Relaxed structures: MnCu

In MnCu, every Cu atom was replaced by Ni, Pt or Au. Each began in the structure of MnCu, and the atoms and the lattice relaxed within its symmetry.

MnCu (P4/mmm), spin-polarized, relaxed in rMS-RPBEl (VASP):
{"group": "P4/mmm", "cell": {"a": 2.623, "c": 3.741}, "sites": [["Cu", "1d", 0.5, 0.5, 0.5], ["Mn", "1a", 0, 0, 0]]}

MnCu (P4/mmm), spin-polarized, relaxed in HSE06 (our DFT code):
{"group": "P4/mmm", "cell": {"a": 2.745, "c": 3.764}, "sites": [["Cu", "1d", 0.5, 0.5, 0.5], ["Mn", "1a", 0, 0, 0]]}

MnNi (P4/mmm), spin-polarized, relaxed in rMS-RPBEl (VASP):
{"group": "P4/mmm", "cell": {"a": 2.593, "c": 3.525}, "sites": [["Mn", "1a", 0, 0, 0], ["Ni", "1d", 0.5, 0.5, 0.5]]}

MnPt (P4/mmm), spin-polarized, relaxed in rMS-RPBEl (VASP):
{"group": "P4/mmm", "cell": {"a": 2.793, "c": 3.712}, "sites": [["Mn", "1a", 0, 0, 0], ["Pt", "1d", 0.5, 0.5, 0.5]]}

MnAu (P4/mmm), spin-polarized, relaxed in r2SCAN (our DFT code):
{"group": "P4/mmm", "cell": {"a": 3.202, "c": 3.211}, "sites": [["Au", "1d", 0.5, 0.5, 0.5], ["Mn", "1a", 0, 0, 0]]}

MnAu (started in P4/mmm), spin-polarized, relaxed in PBEsol (our DFT code):
{"group": "Pm-3m", "cell": {"a": 3.138}, "sites": [["Au", "1b", 0.5, 0.5, 0.5], ["Mn", "1a", 0, 0, 0]]}

MnAu (started in P4/mmm), spin-polarized, relaxed in rMS-RPBEl (VASP):
{"group": "Pm-3m", "cell": {"a": 3.192}, "sites": [["Au", "1b", 0.5, 0.5, 0.5], ["Mn", "1a", 0, 0, 0]]}

MnAu (started in P4/mmm), spin-polarized, relaxed in HSE06 (our DFT code):
{"group": "Pm-3m", "cell": {"a": 3.25}, "sites": [["Au", "1b", 0.5, 0.5, 0.5], ["Mn", "1a", 0, 0, 0]]}

MnNi (P4/mmm), held on the lattice of MnCu, spin-polarized, relaxed in r2SCAN (our DFT code):
{"group": "P4/mmm", "cell": {"a": 2.63, "c": 3.74}, "sites": [["Mn", "1a", 0, 0, 0], ["Ni", "1d", 0.5, 0.5, 0.5]]}

MnNi (P4/mmm), held on the lattice of MnCu, spin-polarized, relaxed in PBEsol (our DFT code):
{"group": "P4/mmm", "cell": {"a": 2.482, "c": 3.809}, "sites": [["Mn", "1a", 0, 0, 0], ["Ni", "1d", 0.5, 0.5, 0.5]]}

MnNi (P4/mmm), held on the lattice of MnCu, spin-polarized, relaxed in rMS-RPBEl (VASP):
{"group": "P4/mmm", "cell": {"a": 2.623, "c": 3.742}, "sites": [["Mn", "1a", 0, 0, 0], ["Ni", "1d", 0.5, 0.5, 0.5]]}

MnNi (P4/mmm), held on the lattice of MnCu, spin-polarized, relaxed in HSE06 (our DFT code):
{"group": "P4/mmm", "cell": {"a": 2.745, "c": 3.764}, "sites": [["Mn", "1a", 0, 0, 0], ["Ni", "1d", 0.5, 0.5, 0.5]]}
